Relaxed structures: ZnTiN2

In ZnTiN2, every Zn atom was replaced by Mg, Ca or Cd. Each began in the structure of ZnTiN2, and the atoms and the lattice relaxed within its symmetry.

ZnTiN2 (I-42d), relaxed in LDA (VASP):
{"group": "I-42d", "cell": {"a": 4.515, "c": 9.051}, "sites": [["N", "8d", 0.2307, 0.75, 0.625], ["Ti", "4b", 0, 0, 0.5], ["Zn", "4a", 0, 0, 0]]}

ZnTiN2 (I-42d), relaxed in MS1 (VASP):
{"group": "I-42d", "cell": {"a": 4.591, "c": 9.194}, "sites": [["N", "8d", 0.2266, 0.75, 0.625], ["Ti", "4b", 0, 0, 0.5], ["Zn", "4a", 0, 0, 0]]}

MgTiN2 (I-42d), relaxed in LDA (VASP):
{"group": "I-42d", "cell": {"a": 4.654, "c": 8.944}, "sites": [["Mg", "4a", 0, 0, 0], ["N", "8d", 0.2184, 0.75, 0.625], ["Ti", "4b", 0, 0, 0.5]]}

MgTiN2 (I-42d), relaxed in r2SCAN (VASP):
{"group": "I-42d", "cell": {"a": 4.696, "c": 9.049}, "sites": [["Mg", "4a", 0, 0, 0], ["N", "8d", 0.2185, 0.75, 0.625], ["Ti", "4b", 0, 0, 0.5]]}

MgTiN2 (I-42d), relaxed in MS1 (VASP):
{"group": "I-42d", "cell": {"a": 4.706, "c": 9.066}, "sites": [["Mg", "4a", 0, 0, 0], ["N", "8d", 0.2185, 0.75, 0.625], ["Ti", "4b", 0, 0, 0.5]]}

CaTiN2 (I-42d), relaxed in PBEsol (Quantum ESPRESSO):
{"group": "I-42d", "cell": {"a": 5.359, "c": 7.809}, "sites": [["Ca", "4a", 0, 0, 0], ["N", "8d", 0.1795, 0.75, 0.625], ["Ti", "4b", 0, 0, 0.5]]}

CaTiN2 (I-42d), relaxed in LDA (VASP):
{"group": "I-42d", "cell": {"a": 5.337, "c": 7.626}, "sites": [["Ca", "4a", 0, 0, 0], ["N", "8d", 0.1822, 0.75, 0.625], ["Ti", "4b", 0, 0, 0.5]]}

CaTiN2 (I-42d), relaxed in r2SCAN (VASP):
{"group": "I-42d", "cell": {"a": 5.397, "c": 7.891}, "sites": [["Ca", "4a", 0, 0, 0], ["N", "8d", 0.1772, 0.75, 0.625], ["Ti", "4b", 0, 0, 0.5]]}

CaTiN2 (I-42d), relaxed in MS1 (VASP):
{"group": "I-42d", "cell": {"a": 5.402, "c": 8.014}, "sites": [["Ca", "4a", 0, 0, 0], ["N", "8d", 0.1756, 0.75, 0.625], ["Ti", "4b", 0, 0, 0.5]]}

CdTiN2 (I-42d), relaxed in LDA (VASP):
{"group": "I-42d", "cell": {"a": 4.835, "c": 9.143}, "sites": [["Cd", "4a", 0, 0, 0], ["N", "8d", 0.1935, 0.75, 0.625], ["Ti", "4b", 0, 0, 0.5]]}

CdTiN2 (I-42d), relaxed in r2SCAN (VASP):
{"group": "I-42d", "cell": {"a": 4.927, "c": 9.197}, "sites": [["Cd", "4a", 0, 0, 0], ["N", "8d", 0.1895, 0.75, 0.625], ["Ti", "4b", 0, 0, 0.5]]}

CdTiN2 (I-42d), relaxed in MS1 (VASP):
{"group": "I-42d", "cell": {"a": 4.928, "c": 9.262}, "sites": [["Cd", "4a", 0, 0, 0], ["N", "8d", 0.1892, 0.75, 0.625], ["Ti", "4b", 0, 0, 0.5]]}

CdTiN2 (I-42d), held on the lattice of ZnTiN2, relaxed in PBEsol (Quantum ESPRESSO):
{"group": "I-42d", "cell": {"a": 4.553, "c": 9.106}, "sites": [["Cd", "4a", 0, 0, 0], ["N", "8d", 0.1991, 0.75, 0.625], ["Ti", "4b", 0, 0, 0.5]]}

CdTiN2 (I-42d), held on the lattice of ZnTiN2, relaxed in LDA (VASP):
{"group": "I-42d", "cell": {"a": 4.515, "c": 9.051}, "sites": [["Cd", "4a", 0, 0, 0], ["N", "8d", 0.2008, 0.75, 0.625], ["Ti", "4b", 0, 0, 0.5]]}

CdTiN2 (I-42d), held on the lattice of ZnTiN2, relaxed in r2SCAN (VASP):
{"group": "I-42d", "cell": {"a": 4.583, "c": 9.143}, "sites": [["Cd", "4a", 0, 0, 0], ["N", "8d", 0.1974, 0.75, 0.625], ["Ti", "4b", 0, 0, 0.5]]}

CdTiN2 (I-42d), held on the lattice of ZnTiN2, relaxed in MS1 (VASP):
{"group": "I-42d", "cell": {"a": 4.591, "c": 9.195}, "sites": [["Cd", "4a", 0, 0, 0], ["N", "8d", 0.197, 0.75, 0.625], ["Ti", "4b", 0, 0, 0.5]]}
